Trigonal CaYSeS from first principles

The starting structure is a calculated one from the Alexandria database (agm005197857).

The geometry is from r2SCAN (our DFT code, 500 eV cutoff) under symmetry constraints. Single-point runs followed with the hybrid HSE06 (our DFT code). Values from PBEsol (our DFT code) and the machine-learned potential MACE-MPA-0 follow a separate relaxation.

Computing times, on virtual CPUs of a shared AMD EPYC server
Method | k-points | One run
r2SCAN (our DFT code) | 12×12×12 | 76 s on 1 CPU
r2SCAN (VASP) | 12×12×12 | not given
PBEsol (our DFT code) | 12×12×12 | 42 s on 1 CPU
r2SCAN+rVV10 (our DFT code) | 12×12×12 | 45 s on 1 CPU
TM (VASP) | 12×12×12 | not given
HSE06 (our DFT code) | 11×11×11 | 52 s on 12 CPUs
HISS (our DFT code) | 11×11×11 | 65 s on 12 CPUs
MACE-MPA-0 | n/a | under 1 s on 1 CPU
One run is the wall time to compute the 4-atom cell from scratch, at fixed geometry with those k-points, plus any analysis of its bands, orbitals and charges, which differs between methods.

The formation energy's elemental references include the S8 molecule. The Fermi velocity is from interpolated bands, which at times puts it 10 to 20% too low. HSE06 tends to make a metal's bands too wide and its moments too large, so a GGA is often nearer to measurement. The density of states is a broadened average over interpolated bands, and can be 20% or more from the value at the Fermi level itself.

Formation energy (eV/atom): r2SCAN gives −2.264, PBEsol gives −2.060, MACE-MPA-0 gives −1.969
Volume per atom (Å³): r2SCAN gives 23.26, PBEsol gives 22.43, MACE-MPA-0 gives 23.50
Bulk modulus (GPa): PBEsol gives 74, MACE-MPA-0 gives 66
Density of states at E_F (states/eV per atom): r2SCAN gives 0.35, HSE06 gives 0.31, PBEsol gives 0.34
Shear modulus (GPa): PBEsol gives 47, MACE-MPA-0 gives 43
Debye temperature from elasticity (K): PBEsol gives 381, MACE-MPA-0 gives 366
Highest phonon at Γ (cm⁻¹): PBEsol gives 281, MACE-MPA-0 gives 242
Mean Fermi velocity (10⁵ m/s): r2SCAN gives 6.3, HSE06 gives 7.0, PBEsol gives 6.4

It has no band gap in r2SCAN, and the states at the Fermi level are mainly Y d. It has none in HSE06 or HISS either.

At 0 K, PBEsol finds no imaginary vibration at the zone centre.

The crystal is trigonal (R3m). Its primitive cell in extended XYZ format, in Å:
4
Lattice="-2.0053 3.4732 0 2.0053 3.4732 0 -2.0053 -1.1577 -6.6804" pbc="T T T"
S 0 2.315 -1.603
Ca 0 2.315 -6.674
Se -2.005 3.473 -4.887
Y 0 4.631 -3.162